Tetragonal Ni6Zn2N from first principles

The starting structure is a calculated one, made by putting other elements into a structure from the Materials Project or the Crystallography Open Database and relaxing it with the learned potential PET-OMat.

The geometry is from r2SCAN (VASP, 520 eV cutoff) under symmetry constraints. Values from the machine-learned potential SevenNet-0 and r2SCAN-L (VASP) follow a separate relaxation.

Computing times, on virtual CPUs of a shared Intel Xeon server
Method | k-points | One run
r2SCAN (VASP) | 9×9×5 | not given
r2SCAN (GPAW) | 9×9×5 | 4.8 min on 8 CPUs
rSCAN (VASP) | 9×9×5 | not given
r2SCAN-L (VASP) | 9×9×5 | not given
SevenNet-0 | n/a | under 1 s on 1 CPU
PBEsol+DMFT (w2dynamics) | 12×12×6 | not given
One run is the wall time to compute the 9-atom cell from scratch, at fixed geometry with those k-points, plus any analysis of its bands, orbitals and charges, which differs between methods. DMFT's k-points and times are for primitive cells, which can have fewer atoms, and one run covers its bands and all the iterations of its loop.

The properties listed below are for a state with no moment on Ni. r2SCAN-L is an orbital-free form of r2SCAN, which takes the density's Laplacian in place of the kinetic energy density. The density of states is a broadened average over interpolated bands, and can be 20% or more from the value at the Fermi level itself.

Method | Formation energy (eV/atom) | Volume per atom (Å³) | Bulk modulus (GPa) | Density of states at E_F (states/eV per atom)
r2SCAN | −0.151 | 10.66 | n/a | 0.69
SevenNet-0 | −0.162 | 11.01 | 190 | n/a
r2SCAN-L | n/a | 10.86 | n/a | 0.75

It has no band gap in r2SCAN, and the states at the Fermi level are mainly Ni d. Dynamical mean-field theory (PBEsol+DMFT in w2dynamics; U = 8.9 eV and J = 0.93 eV on Ni d; a static U of 6 eV on N p) describes the paramagnet at 600 K. Such results depend on U and J, and some true Mott insulators stay metals. The paramagnet is a Fermi liquid. It has a mass enhancement of 1.8 and no large unscreened d moment.

At 0 K, SevenNet-0 finds no imaginary vibration in a supercell of 36 atoms.

{"space_group": "P4/mmm (No. 123)", "abc_angstrom": [3.695, 3.695, 7.025], "angles": [90, 90, 90], "sites": [["N", "1a", 0, 0, 0], ["Ni", "2e", 0, 0.5, 0.5], ["Ni", "2f", 0, 0.5, 0], ["Ni", "2g", 0, 0, 0.2654], ["Zn", "2h", 0.5, 0.5, 0.2648]]}